Orthorhombic YZn2In from first principles

This crystal was built from YZn2Al (Cmcm) by replacing Al by In.

How was it computed?
Structure relaxed by r2SCAN in the program VASP. Relaxed separately: PBEsol (VASP) and the machine-learned potential PET-OMAD-S.

Computing times, on virtual CPUs of a shared Intel Xeon server
Method | k-points | One run
r2SCAN (VASP) | 9×9×5 | not given
r2SCAN (GPAW) | 9×9×5 | 3.8 min on 8 CPUs
PBEsol (VASP) | 9×9×5 | not given
PET-OMAD-S | n/a | under 1 s on 1 CPU
One run is the wall time to compute the 8-atom cell from scratch, at fixed geometry with those k-points, plus any analysis of its bands, orbitals and charges, which differs between methods.

The density of states is a broadened average over interpolated bands, and can be 20% or more from the value at the Fermi level itself.

Where are the atoms?
{"space_group": "Cmcm (No. 63)", "abc_angstrom": [4.55, 10.695, 6.634], "angles": [90, 90, 90], "sites": [["In", "4c", 0, 0.2015, 0.25], ["Zn", "8f", 0, 0.6104, 0.0569], ["Y", "4c", 0, 0.0927, 0.75]]}

What is known of its stability?
At 0 K, PET-OMAD-S finds almost no stiffness against one strain.

What does the calculation predict?
Property | Method and value
Formation energy (eV/atom) | r2SCAN gives −0.459, PBEsol gives −0.411, PET-OMAD-S gives −0.426
Volume per atom (Å³) | r2SCAN gives 20.18, PBEsol gives 19.60, PET-OMAD-S gives 19.54
Density of states at E_F (states/eV per atom) | r2SCAN gives 0.31, PBEsol gives 0.34

It has no band gap in r2SCAN, and the states at the Fermi level are mainly Y d and Zn p.